Computed properties of Mg4Ag3PtSb4 (P-43m)

This crystal was derived from MgPtSb (F-43m) by replacing 75% of the Pt by Ag in an ordered pattern.

We optimised the atoms and lattice with plane-wave r2SCAN in VASP, keeping the symmetry. For comparison we relaxed it with the machine-learned potential PET-OMAD-S.

Computing times, on virtual CPUs of a shared Intel Xeon server
Method | k-points | One run
r2SCAN (VASP) | 5×5×5 | 2.6 min on 1 CPU
LAK (VASP) | 5×5×5 | 4.9 min on 1 CPU
r2SCAN-L (VASP) | 5×5×5 | 7.8 min on 4 CPUs
HSE06 (VASP) | 6×6×6 | 14 min on 16 CPUs
PET-OMAD-S | n/a | under 1 s on 1 CPU
One run is the wall time to compute the 12-atom cell from scratch, at fixed geometry with those k-points, plus any analysis of its bands, orbitals and charges, which differs between methods. HSE06 (VASP) takes its exact exchange from every second k-point along each axis.

r2SCAN: This metal's shear constants change too much with the k-mesh or smearing to give. The thermal expansion is from quasi-harmonic theory to first order, for the perfect crystal. Against 74 measured crystals, r2SCAN's mean coefficient was typically 10% off, and one time in ten 30% or more. PBEsol's was no worse, at 9% and 21%. The phonons were computed in supercells, with k-meshes of their own and a smearing of 0.3 eV. The learned potential's expansion is only a rough guide: typically 10% off PBEsol's, and at times a third or more. A metal's electrons add a small part, which the learned potential leaves out. The heat capacity is that of harmonic phonons and any free electrons at the static lattice, with the work of expansion. Against 65 measured crystals, the heat capacity in r2SCAN or PBEsol was typically 1.5% off, and one time in ten 5% or more.

The crystal is cubic (P-43m). Its primitive cell in fractional coordinates:
a, b, c = 6.445, 6.445, 6.445 Å; α, β, γ = 90°, 90°, 90°
Mg 0.009 0.991 0.009
Mg 0.009 0.509 0.491
Mg 0.491 0.991 0.491
Mg 0.491 0.509 0.009
Sb 0.4974 0.5026 0.4974
Sb 0.4974 0.9974 0.0026
Sb 0.0026 0.5026 0.0026
Sb 0.0026 0.9974 0.4974
Ag 0.75 0.75 0.75
Ag 0.75 0.25 0.25
Ag 0.25 0.25 0.75
Pt 0.25 0.75 0.25

At 0 K, r2SCAN finds no imaginary vibration at the zone centre.

Property | r2SCAN | PET-OMAD-S
Formation energy (eV/atom) | −0.407 | −0.356
Volume per atom (Å³) | 22.31 | 22.03
Mean linear thermal expansion coefficient at 300 K (10⁻⁶/K) | 15.0 | 17.7
Heat capacity at constant pressure at 300 K (J/(K·mol of atoms)) | 24.6 | 24.7

It has no band gap in r2SCAN. It has none in HSE06 either.